Relaxed structures: Sn4GeS4Se6

In Sn4GeS4Se6, one Sn atom in 12 (site 2 of 4) was replaced by Si, In or Bi. All runs used one cell of 45 atoms, in which the atoms and the lattice relaxed.

Si substituting for Sn (site 2 of 4) in Sn4GeS4Se6 (P3m1), 1 in 12, relaxed in r2SCAN+D3(BJ):
{"group": "P31m", "cell": {"a": 6.395, "c": 30.44}, "sites": [["Ge", "1a", 0, 0, 0.7974], ["Ge", "2b", "1/3", "2/3", 0.7975], ["S", "3c", 0, 0.3333, 0.0494], ["S", "3c", 0, 0.6645, 0.754], ["S", "3c", 0, 0.6667, 0.1473], ["S", "3c", 0, 0.6674, 0.3494], ["Se", "3c", 0, 0.3081, 0.6553], ["Se", "3c", 0, 0.3321, 0.8451], ["Se", "3c", 0, 0.3334, 0.2481], ["Se", "3c", 0, 0.3344, 0.4503], ["Se", "3c", 0, 0.6666, 0.9486], ["Se", "3c", 0, 0.6919, 0.5553], ["Si", "1a", 0, 0, 0.6053], ["Sn", "1a", 0, 0, 0.0016], ["Sn", "1a", 0, 0, 0.1953], ["Sn", "1a", 0, 0, 0.3977], ["Sn", "2b", "1/3", "2/3", 0.0016], ["Sn", "2b", "1/3", "2/3", 0.1952], ["Sn", "2b", "1/3", "2/3", 0.3973], ["Sn", "2b", "1/3", "2/3", 0.6054]]}

Si substituting for Sn (site 2 of 4) in Sn4GeS4Se6 (P3m1), 1 in 12, relaxed in rVV10:
{"group": "P31m", "cell": {"a": 6.564, "c": 29.733}, "sites": [["Ge", "1a", 0, 0, 0.2032], ["Ge", "2b", "1/3", "2/3", 0.2035], ["S", "3c", 0, 0.3318, 0.6527], ["S", "3c", 0, 0.3333, 0.8553], ["S", "3c", 0, 0.3387, 0.2492], ["S", "3c", 0, 0.6671, 0.9489], ["Se", "3c", 0, 0.3058, 0.4454], ["Se", "3c", 0, 0.3339, 0.0542], ["Se", "3c", 0, 0.6645, 0.5473], ["Se", "3c", 0, 0.6665, 0.7501], ["Se", "3c", 0, 0.6696, 0.1532], ["Se", "3c", 0, 0.6931, 0.3407], ["Si", "1a", 0, 0, 0.393], ["Sn", "1a", 0, 0, 0.6021], ["Sn", "1a", 0, 0, 0.8054], ["Sn", "1a", 0, 0, 0.9988], ["Sn", "2b", "1/3", "2/3", 0.3929], ["Sn", "2b", "1/3", "2/3", 0.6029], ["Sn", "2b", "1/3", "2/3", 0.8054], ["Sn", "2b", "1/3", "2/3", 0.9986]]}

In substituting for Sn (site 2 of 4) in Sn4GeS4Se6 (P3m1), 1 in 12, relaxed in r2SCAN+D3(BJ):
{"group": "P31m", "cell": {"a": 6.42, "c": 30.573}, "sites": [["Ge", "1a", 0, 0, 0.2003], ["Ge", "2b", "1/3", "2/3", 0.2003], ["In", "1a", 0, 0, 0.395], ["S", "3c", 0, 0.3334, 0.9502], ["S", "3c", 0, 0.6663, 0.6523], ["S", "3c", 0, 0.6667, 0.853], ["S", "3c", 0, 0.6677, 0.2434], ["Se", "3c", 0, 0.3328, 0.5522], ["Se", "3c", 0, 0.3333, 0.753], ["Se", "3c", 0, 0.334, 0.1529], ["Se", "3c", 0, 0.3376, 0.3414], ["Se", "3c", 0, 0.6616, 0.4484], ["Se", "3c", 0, 0.6667, 0.0503], ["Sn", "1a", 0, 0, 0.6048], ["Sn", "1a", 0, 0, 0.8054], ["Sn", "1a", 0, 0, 0.9977], ["Sn", "2b", "1/3", "2/3", 0.3947], ["Sn", "2b", "1/3", "2/3", 0.6046], ["Sn", "2b", "1/3", "2/3", 0.8054], ["Sn", "2b", "1/3", "2/3", 0.9977]]}

In substituting for Sn (site 2 of 4) in Sn4GeS4Se6 (P3m1), 1 in 12, relaxed in rVV10 (doubtful: it relaxed to a cell whose proportions differ from the given one's by over 8%):
{"group": "P31m", "cell": {"a": 6.632, "c": 29.209}, "sites": [["Ge", "1a", 0, 0, 0.7948], ["Ge", "2b", "1/3", "2/3", 0.7952], ["In", "1a", 0, 0, 0.6082], ["S", "3c", 0, 0.3319, 0.7488], ["S", "3c", 0, 0.3334, 0.1434], ["S", "3c", 0, 0.3342, 0.3472], ["S", "3c", 0, 0.6665, 0.0499], ["Se", "3c", 0, 0.3332, 0.9434], ["Se", "3c", 0, 0.3415, 0.5544], ["Se", "3c", 0, 0.6657, 0.8456], ["Se", "3c", 0, 0.6668, 0.2496], ["Se", "3c", 0, 0.668, 0.4538], ["Se", "3c", 0, 0.6685, 0.6672], ["Sn", "1a", 0, 0, 0.1939], ["Sn", "1a", 0, 0, 0.3975], ["Sn", "1a", 0, 0, 0.9996], ["Sn", "2b", "1/3", "2/3", 0.1939], ["Sn", "2b", "1/3", "2/3", 0.398], ["Sn", "2b", "1/3", "2/3", 0.6114], ["Sn", "2b", "1/3", "2/3", 0.9996]]}

Bi substituting for Sn (site 2 of 4) in Sn4GeS4Se6 (P3m1), 1 in 12, relaxed in r2SCAN+D3(BJ):
{"group": "P31m", "cell": {"a": 6.454, "c": 30.492}, "sites": [["Bi", "1a", 0, 0, 0.3947], ["Ge", "1a", 0, 0, 0.1999], ["Ge", "2b", "1/3", "2/3", 0.1999], ["S", "3c", 0, 0.333, 0.2431], ["S", "3c", 0, 0.3334, 0.8533], ["S", "3c", 0, 0.3338, 0.6525], ["S", "3c", 0, 0.6666, 0.9505], ["Se", "3c", 0, 0.3333, 0.0504], ["Se", "3c", 0, 0.3525, 0.4488], ["Se", "3c", 0, 0.6514, 0.3399], ["Se", "3c", 0, 0.6662, 0.1526], ["Se", "3c", 0, 0.6667, 0.7534], ["Se", "3c", 0, 0.6673, 0.5526], ["Sn", "1a", 0, 0, 0.6052], ["Sn", "1a", 0, 0, 0.8058], ["Sn", "1a", 0, 0, 0.9979], ["Sn", "2b", "1/3", "2/3", 0.3941], ["Sn", "2b", "1/3", "2/3", 0.6049], ["Sn", "2b", "1/3", "2/3", 0.8058], ["Sn", "2b", "1/3", "2/3", 0.9979]]}

Bi substituting for Sn (site 2 of 4) in Sn4GeS4Se6 (P3m1), 1 in 12, relaxed in rVV10:
{"group": "P31m", "cell": {"a": 6.637, "c": 29.539}, "sites": [["Bi", "1a", 0, 0, 0.3951], ["Ge", "1a", 0, 0, 0.2008], ["Ge", "2b", "1/3", "2/3", 0.2006], ["S", "3c", 0, 0.3334, 0.949], ["S", "3c", 0, 0.6647, 0.2466], ["S", "3c", 0, 0.6649, 0.6554], ["S", "3c", 0, 0.6665, 0.8566], ["Se", "3c", 0, 0.3312, 0.5501], ["Se", "3c", 0, 0.3331, 0.7516], ["Se", "3c", 0, 0.3341, 0.1504], ["Se", "3c", 0, 0.3399, 0.334], ["Se", "3c", 0, 0.6381, 0.4491], ["Se", "3c", 0, 0.6665, 0.0542], ["Sn", "1a", 0, 0, 0.606], ["Sn", "1a", 0, 0, 0.8068], ["Sn", "1a", 0, 0, 0.9987], ["Sn", "2b", "1/3", "2/3", 0.3898], ["Sn", "2b", "1/3", "2/3", 0.6052], ["Sn", "2b", "1/3", "2/3", 0.8067], ["Sn", "2b", "1/3", "2/3", 0.9986]]}
